Relaxed structures: ZrMoO5

In ZrMoO5, every O atom was replaced by S or Se. Each began in the structure of ZrMoO5, and the atoms and the lattice relaxed within its symmetry.

ZrMoO5 (I4mm), unstable to distortion according to a learned potential, relaxed in PBEsol (VASP):
{"group": "I4mm", "cell": {"a": 5.278, "c": 9.708}, "sites": [["Mo", "2a", 0, 0, 0.8033], ["O", "2a", 0, 0, 0.9891], ["O", "8c", 0.239, 0.239, 0.7529], ["Zr", "2a", 0, 0, 0.1961]]}
